Crystal record: ZrFe3Si2 (P6/mmm)

ZrFe3Si2 was modelled from ZrCo3Si2 (P6/mmm) by replacing Co by Ni, then replacing Ni by Fe.

Structure relaxed by r2SCAN in our DFT code. Relaxed separately: the hybrid HSE06 (our DFT code), PBEsol (our DFT code) and the machine-learned potential SevenNet-0.

Computing times, on virtual CPUs of a shared AMD EPYC server
Method | k-points | One run
r2SCAN (our DFT code) | 9×9×11 | 58 s on 1 CPU
PBEsol (our DFT code) | 9×9×11 | 37 s on 1 CPU
r2SCAN+SOC (VASP) | 9×9×11 | not given
MS-PBEl (VASP) | 9×9×11 | not given
r2SCAN+rVV10 (our DFT code) | 9×9×11 | 1.7 min on 2 CPUs
HSE03 (our DFT code) | 7×7×9 | 37 s on 8 CPUs
HSE06 (our DFT code) | 7×7×9 | 33 s on 8 CPUs
SevenNet-0 | n/a | under 1 s on 1 CPU
PBEsol+DMFT (w2dynamics) | 12×10×10 | not given
One run is the wall time to compute the 6-atom cell from scratch, at fixed geometry with those k-points, plus any analysis of its bands, orbitals and charges, which differs between methods. DMFT's k-points and times are for primitive cells, which can have fewer atoms, and one run covers its bands and all the iterations of its loop.

r2SCAN tends to overstate a metal's moments. HSE06 tends to make a metal's bands too wide and its moments too large, so a GGA is often nearer to measurement. The density of states is a broadened average over interpolated bands, and can be 20% or more from the value at the Fermi level itself. The spins were started parallel, and another order may lie lower.

The crystal is hexagonal (P6/mmm). Its primitive cell in fractional coordinates:
a, b, c = 4.929, 4.929, 3.805 Å; α, β, γ = 90°, 90°, 120°
Si 0.3333 0.6667 0
Si 0.6667 0.3333 0
Fe 0.5 0 0.5
Fe 0.5 0.5 0.5
Fe 0 0.5 0.5
Zr 0 0 0

Formation energy (eV/atom): r2SCAN gives −0.426, PBEsol gives −0.639, SevenNet-0 gives −0.643
Spin moment per atom (μB): r2SCAN gives 0.90, HSE06 gives 1.23, PBEsol gives 0.41
Volume per atom (Å³): r2SCAN gives 13.34, PBEsol gives 12.72, SevenNet-0 gives 13.16
Bulk modulus (GPa): PBEsol gives 206, SevenNet-0 gives 187
Density of states at E_F (states/eV per atom): r2SCAN gives 0.73, HSE06 gives 0.33, PBEsol gives 0.94
Shear modulus (GPa): PBEsol gives 108, SevenNet-0 gives 88
Debye temperature from elasticity (K): PBEsol gives 564, SevenNet-0 gives 513
Highest phonon at Γ (cm⁻¹): r2SCAN gives 489, PBEsol gives 517, SevenNet-0 gives 475

It has no band gap in r2SCAN, and the states at the Fermi level are mainly Fe d and Zr d. It has none in HSE03 or HSE06 either. Dynamical mean-field theory (PBEsol+DMFT in w2dynamics; U = 6.6 eV and J = 0.82 eV on Fe d) describes the paramagnet at 600 K. Such results depend on U and J. The paramagnet is a metal whose quasiparticles are damped, so its mass enhancement is rough. It has a mass enhancement of 2.2 and unscreened d moments of up to 0.9 μB.

At 0 K, r2SCAN finds no imaginary vibration at the zone centre.